Relaxed structures: Sn2WMoS8

A uniaxial stress strained Sn2WMoS8 along [1-100]. Positive strain is tensile. The atoms and the rest of the lattice relaxed, so that the only stress is the imposed one.

Sn2WMoS8 (P3m1), relaxed in rev-vdW-DF2 (VASP):
{"group": "P3m1", "cell": {"a": 3.382, "c": 24.297}, "sites": [["Mo", "1a", 0, 0, 0.8759], ["S", "1a", 0, 0, 0.0612], ["S", "1a", 0, 0, 0.1854], ["S", "1a", 0, 0, 0.5591], ["S", "1a", 0, 0, 0.6949], ["S", "1b", "1/3", "2/3", 0.3059], ["S", "1b", "1/3", "2/3", 0.4417], ["S", "1b", "1/3", "2/3", 0.814], ["S", "1b", "1/3", "2/3", 0.9378], ["Sn", "1a", 0, 0, 0.3739], ["Sn", "1b", "1/3", "2/3", 0.6269], ["W", "1b", "1/3", "2/3", 0.1233]]}

Sn2WMoS8 (P3m1), -0.5% uniaxial strain along [1-100], relaxed in rev-vdW-DF2 (VASP) (doubtful: the cells may differ in a second way, such as a distortion that only some of them made, so their differences needn't come from the stated change):
{"group": "Cm", "cell": {"a": 5.83, "b": 3.391, "c": 24.357, "beta": 91.85}, "sites": [["Mo", "2a", 0.1804, 0.5, 0.1238], ["S", "2a", 0.0058, 0, 0.5586], ["S", "2a", 0.0058, 0, 0.0621], ["S", "2a", 0.0222, 0, 0.1857], ["S", "2a", 0.144, 0.5, 0.8149], ["S", "2a", 0.1604, 0.5, 0.9389], ["S", "2a", 0.1622, 0.5, 0.4406], ["S", "2a", 0.1899, 0.5, 0.3049], ["S", "2a", 0.4765, 0.5, 0.6943], ["Sn", "2a", 0.0142, 0, 0.3728], ["Sn", "2a", 0.1528, 0.5, 0.6265], ["W", "2a", 0.4858, 0.5, 0.8769]]}

Sn2WMoS8 (P3m1), -1% uniaxial strain along [1-100], relaxed in rev-vdW-DF2 (VASP) (doubtful: the cells may differ in a second way, such as a distortion that only some of them made, so their differences needn't come from the stated change):
{"group": "Cm", "cell": {"a": 5.8, "b": 3.396, "c": 24.375, "beta": 91.98}, "sites": [["Mo", "2a", 0.1847, 0.5, 0.1239], ["S", "2a", 0.0026, 0, 0.5585], ["S", "2a", 0.0098, 0, 0.0621], ["S", "2a", 0.0275, 0, 0.1858], ["S", "2a", 0.1381, 0.5, 0.8148], ["S", "2a", 0.156, 0.5, 0.9389], ["S", "2a", 0.1662, 0.5, 0.4407], ["S", "2a", 0.1948, 0.5, 0.3049], ["S", "2a", 0.4719, 0.5, 0.6943], ["Sn", "2a", 0.0198, 0, 0.3728], ["Sn", "2a", 0.1476, 0.5, 0.6264], ["W", "2a", 0.481, 0.5, 0.8769]]}

Sn2WMoS8 (P3m1), -1% uniaxial strain along [1-100], relaxed in r2SCAN+D3(BJ) (VASP) (doubtful: the cells may differ in a second way, such as a distortion that only some of them made, so their differences needn't come from the stated change):
{"group": "Cm", "cell": {"a": 5.782, "b": 3.387, "c": 24.63, "beta": 92.76}, "sites": [["Mo", "2a", 0.1899, 0.5, 0.1233], ["S", "2a", 0.0059, 0, 0.5611], ["S", "2a", 0.0114, 0, 0.0625], ["S", "2a", 0.0361, 0, 0.1842], ["S", "2a", 0.1299, 0.5, 0.8163], ["S", "2a", 0.1547, 0.5, 0.9383], ["S", "2a", 0.1623, 0.5, 0.4382], ["S", "2a", 0.2069, 0.5, 0.3057], ["S", "2a", 0.4597, 0.5, 0.6937], ["Sn", "2a", 0.03, 0, 0.3717], ["Sn", "2a", 0.1368, 0.5, 0.6277], ["W", "2a", 0.4762, 0.5, 0.8773]]}

Sn2WMoS8 (P3m1), -1.5% uniaxial strain along [1-100], relaxed in rev-vdW-DF2 (VASP) (doubtful: the cells may differ in a second way, such as a distortion that only some of them made, so their differences needn't come from the stated change):
{"group": "Cm", "cell": {"a": 5.771, "b": 3.402, "c": 24.379, "beta": 91.89}, "sites": [["Mo", "2a", 0.1845, 0.5, 0.124], ["S", "2a", 0.0031, 0, 0.5583], ["S", "2a", 0.0102, 0, 0.0622], ["S", "2a", 0.0273, 0, 0.186], ["S", "2a", 0.1384, 0.5, 0.8148], ["S", "2a", 0.1556, 0.5, 0.9389], ["S", "2a", 0.1654, 0.5, 0.4408], ["S", "2a", 0.1921, 0.5, 0.305], ["S", "2a", 0.4746, 0.5, 0.6941], ["Sn", "2a", 0.0184, 0, 0.3729], ["Sn", "2a", 0.1489, 0.5, 0.6262], ["W", "2a", 0.4813, 0.5, 0.8769]]}

Sn2WMoS8 (P3m1), -1.5% uniaxial strain along [1-100], relaxed in r2SCAN+D3(BJ) (VASP) (doubtful: the cells may differ in a second way, such as a distortion that only some of them made, so their differences needn't come from the stated change):
{"group": "Cm", "cell": {"a": 5.752, "b": 3.391, "c": 24.632, "beta": 92.42}, "sites": [["Mo", "2a", 0.1864, 0.5, 0.1234], ["S", "2a", 0.0072, 0, 0.5611], ["S", "2a", 0.0096, 0, 0.0625], ["S", "2a", 0.0314, 0, 0.1844], ["S", "2a", 0.1345, 0.5, 0.8162], ["S", "2a", 0.1564, 0.5, 0.9383], ["S", "2a", 0.1612, 0.5, 0.4382], ["S", "2a", 0.1968, 0.5, 0.3057], ["S", "2a", 0.4698, 0.5, 0.6936], ["Sn", "2a", 0.0214, 0, 0.3719], ["Sn", "2a", 0.1456, 0.5, 0.6274], ["W", "2a", 0.4796, 0.5, 0.8773]]}

Sn2WMoS8 (P3m1), -1.5% uniaxial strain along [1-100], other dimensions held, relaxed in rev-vdW-DF2 (VASP):
{"group": "Cm", "cell": {"a": 5.77, "b": 3.382, "c": 24.299, "beta": 90.0}, "sites": [["Mo", "2a", 0.1687, 0.5, 0.8759], ["S", "2a", 0.0003, 0, 0.3059], ["S", "2a", 0.0027, 0, 0.938], ["S", "2a", 0.0027, 0, 0.8137], ["S", "2a", 0.0058, 0, 0.442], ["S", "2a", 0.1612, 0.5, 0.5588], ["S", "2a", 0.1639, 0.5, 0.1857], ["S", "2a", 0.1639, 0.5, 0.061], ["S", "2a", 0.1662, 0.5, 0.695], ["Sn", "2a", 0.1679, 0.5, 0.374], ["Sn", "2a", 0.4989, 0.5, 0.6268], ["W", "2a", 0.498, 0.5, 0.1233]]}

Sn2WMoS8 (P3m1), -1.5% uniaxial strain along [1-100], other dimensions held, relaxed in r2SCAN+D3(BJ) (VASP):
{"group": "Cm", "cell": {"a": 5.751, "b": 3.371, "c": 24.529, "beta": 90.0}, "sites": [["Mo", "2a", 0.1692, 0.5, 0.8764], ["S", "2a", 0.0029, 0, 0.4393], ["S", "2a", 0.0032, 0, 0.9376], ["S", "2a", 0.0032, 0, 0.8152], ["S", "2a", 0.1634, 0.5, 0.1844], ["S", "2a", 0.1634, 0.5, 0.0617], ["S", "2a", 0.1635, 0.5, 0.5613], ["S", "2a", 0.1671, 0.5, 0.6942], ["S", "2a", 0.5, 0.5, 0.3064], ["Sn", "2a", 0.0003, 0, 0.6277], ["Sn", "2a", 0.1664, 0.5, 0.3729], ["W", "2a", 0.4974, 0.5, 0.123]]}
